Ti2Nb3Ni5 (P4/mmm)

This crystal was built from Ti2Nb3Ru5 (P4/mmm; itself made from NbRu by substitution) by replacing Ru by Ni.

Method
We optimised the atoms and lattice with plane-wave r2SCAN in our DFT code, keeping the symmetry. We then ran PBEsol+SOC (VASP) on the result. For comparison we relaxed it with the hybrid HSE06 (our DFT code) and PBEsol (our DFT code).

Computing times, on virtual CPUs of a shared AMD EPYC server
Method | k-points | One run
r2SCAN (our DFT code) | 11×11×2 | 50 s on 1 CPU
PBEsol (our DFT code) | 11×11×2 | 36 s on 1 CPU
PBEsol+SOC (VASP) | 11×11×2 | not given
r2SCAN+rVV10 (our DFT code) | 11×11×2 | 37 s on 1 CPU
HSE06 (our DFT code) | 10×10×2 | 56 s on 6 CPUs
RPA@r2SCAN (VASP) | n/a | not given
One run is the wall time to compute the 10-atom cell from scratch, at fixed geometry with those k-points, plus any analysis of its bands, orbitals and charges, which differs between methods. The RPA's time for a cell covers about twenty starts of its program, on the primitive cell and several k-meshes, which count as one run.

A machine-learned potential finds that this structure, once disturbed, distorts and gains at least 11 meV per atom. The properties listed below are for a state with no moment on Ni. HSE06 tends to make a metal's bands too wide and its moments too large, so a GGA is often nearer to measurement. The density of states is a broadened average over interpolated bands, and can be 20% or more from the value at the Fermi level itself.

Structure
The crystal is tetragonal, P4/mmm (No. 123), with a = 2.866 Å, c = 16.820 Å. Its sites are Ti 2g (0, 0, 0.3033); Nb 2g (0, 0, 0.1059), 1b (0, 0, 1/2); Ni 1c (1/2, 1/2, 0), 2h (1/2, 1/2, 0.2186), 2h (1/2, 1/2, 0.3888).

Properties
Property | r2SCAN | HSE06 | PBEsol | PBEsol+SOC
Formation energy (eV/atom) | −0.210 | −0.159 | −0.237 | n/a
Volume per atom (Å³) | 13.81 | 13.73 | 13.54 | n/a
Bulk modulus (GPa) | 191 | n/a | 142 | n/a
Density of states at E_F (states/eV per atom) | 0.92 | 0.63 | 1.07 | 1.05
Shear modulus (GPa) | 52 | n/a | n/a | n/a
Debye temperature from elasticity (K) | 358 | n/a | n/a | n/a

It has no band gap in r2SCAN, and the states at the Fermi level are mainly Nb d and Ni d. It has none in HSE06 either.

Stability
At 0 K, the machine-learned potential PET-OMat-S finds it unstable, with imaginary vibration in a supercell of 40 atoms (down to 65i cm⁻¹). The RPA's numerical error is about 5 meV per atom in a crystal with a clear gap and 15 in one without, or at times three times that, so it doesn't resolve smaller differences. Its formation energies count from magnetic elements whose own energies can be 0.1 to 0.2 eV per atom off. In RPA@r2SCAN (VASP), at the r2SCAN geometry, this crystal's formation energy from the elements is −0.198 eV/atom.